CaZnIn4 (Cmcm)

The starting structure is a calculated one from the Alexandria database (agm002141930).

Our DFT code relaxed the cell in r2SCAN, with our DFT code's soft PAW datasets, plane waves to 500 eV, Gaussian smearing of 0.1 eV. A copy was also relaxed with PBEsol (our DFT code) and the machine-learned potential MACE-MPA-0.

Computing times, on virtual CPUs of a shared AMD EPYC server
Method | k-points | One run
r2SCAN (our DFT code) | 7×4×7 | 1.7 min on 1 CPU
r2SCAN (VASP) | 7×4×7 | not given
PBEsol (our DFT code) | 7×4×7 | 73 s on 1 CPU
r2SCAN (our DFT code, second run) | 7×4×7 | 94 s on 1 CPU
HSE06 (our DFT code) | 7×4×7 | 53 s on 12 CPUs
HISS (our DFT code) | 7×4×7 | 57 s on 12 CPUs
MACE-MPA-0 | n/a | under 1 s on 1 CPU
One run is the wall time to compute the 12-atom cell from scratch, at fixed geometry with those k-points, plus any analysis of its bands, orbitals and charges, which differs between methods.

The density of states is a broadened average over interpolated bands, and can be 20% or more from the value at the Fermi level itself.

The crystal is orthorhombic, Cmcm (No. 63), with a = 4.506 Å, b = 17.464 Å, c = 7.485 Å. Its sites are Ca 4c (0, 0.6198, 1/4); Zn 4c (0, 0.2707, 1/4); In 4a (0, 0, 0), 8f (0, 0.1790, 0.548), 4c (0, 0.4325, 1/4).

At 0 K, MACE-MPA-0 finds no imaginary vibration in a supercell of 48 atoms.

Property | r2SCAN | PBEsol | MACE-MPA-0
Formation energy (eV/atom) | −0.265 | −0.222 | −0.201
Volume per atom (Å³) | 24.54 | 23.95 | 25.38
Bulk modulus (GPa) | n/a | 47 | 36
Density of states within 0.4 eV of E_F (states/eV per atom) | 0.34 | 0.36 | n/a
Highest phonon at Γ (cm⁻¹) | n/a | 167 | 149

It has no band gap in r2SCAN, and the states at the Fermi level are mainly In p and In s. It has none in HSE06 or HISS either. With 9×5×9 k-points in place of 7×4×7, r2SCAN gives a density of states within 0.4 eV of E_F of 0.37 states/eV per atom.